Relaxed structures: SiO2

The outermost plane of O on both faces of a (100) film of SiO2 was replaced by S or Se. The film has 18 atoms in its cell. They relaxed, at the in-plane lattice that an earlier step gave it.

A (100) film of SiO2, about 8 Å thick, relaxed in PBE (GPAW):
18
Lattice="5.0743 0 0 0 7.0739 0 0 0 19.7013" pbc="T T F"
O 4.504 5.758 7.537
O 1.967 6.622 7.537
Si 0.865 5.685 8.32
Si 3.402 6.694 8.32
O 3.981 1.14 8.459
O 1.444 4.166 8.459
Si 4.441 1.89 9.851
O 1.001 2.042 9.851
O 3.538 3.264 9.851
Si 1.904 3.415 9.851
O 3.124 6.114 9.851
O 0.587 6.266 9.851
O 3.981 1.14 11.242
O 1.444 4.166 11.242
Si 0.865 5.685 11.381
Si 3.402 6.694 11.381
O 4.504 5.758 12.164
O 1.967 6.622 12.164

A (100) film of SiO2, about 8 Å thick, with S for the outermost O, relaxed in PBE (GPAW):
18
Lattice="5.0743 0 0 0 7.0739 0 0 0 17.6272" pbc="T T F"
S 1.634 0.078 6.117
S 4.171 5.227 6.117
Si 0.8 5.55 7.26
Si 3.337 6.83 7.26
O 4.24 1.115 7.423
O 1.703 4.19 7.423
Si 4.683 1.872 8.814
O 1.234 2.062 8.814
O 3.772 3.244 8.814
Si 2.146 3.433 8.814
O 0.389 6.001 8.814
O 2.926 6.378 8.814
O 4.24 1.115 10.204
O 1.703 4.19 10.204
Si 0.8 5.55 10.367
Si 3.337 6.83 10.367
S 1.634 0.078 11.511
S 4.171 5.227 11.511

A (100) film of SiO2, about 8 Å thick, with Se for the outermost O, relaxed in PBE (GPAW):
18
Lattice="5.0743 0 0 0 7.0739 0 0 0 17.6272" pbc="T T F"
Se 1.584 0.19 5.973
Se 4.121 5.116 5.973
Si 0.797 5.518 7.253
Si 3.334 6.861 7.253
O 4.261 1.13 7.431
O 1.724 4.176 7.431
Si 4.72 1.882 8.814
O 1.274 2.049 8.814
O 3.811 3.256 8.814
Si 2.183 3.423 8.814
O 0.375 5.965 8.814
O 2.912 6.415 8.814
O 4.261 1.13 10.196
O 1.724 4.176 10.196
Si 0.797 5.518 10.374
Si 3.334 6.861 10.374
Se 1.584 0.19 11.654
Se 4.121 5.116 11.654
